Relaxed structures: KErO2

Superlattices of KErO2 and KDyO2 were built with (11-20) interfaces. Each has n planes of Er and then n of Dy, and n was varied. Each stands free: its atoms and lattice relaxed, so the two kinds of layer share one in-plane lattice. The two pure crystals are given unstrained, in the same structure.

KErO2 (R-3m), spin-polarized, relaxed in PBEsol (VASP):
{"group": "R-3m", "cell": {"a": 3.422, "c": 18.379}, "sites": [["Er", "3b", 0, 0, 0.5], ["K", "3a", 0, 0, 0], ["O", "6c", 0, 0, 0.2284]]}

KErO2 (R-3m), spin-polarized, relaxed in r2SCAN (VASP):
{"group": "R-3m", "cell": {"a": 3.434, "c": 18.555}, "sites": [["Er", "3b", 0, 0, 0.5], ["K", "3a", 0, 0, 0], ["O", "6c", 0, 0, 0.2284]]}
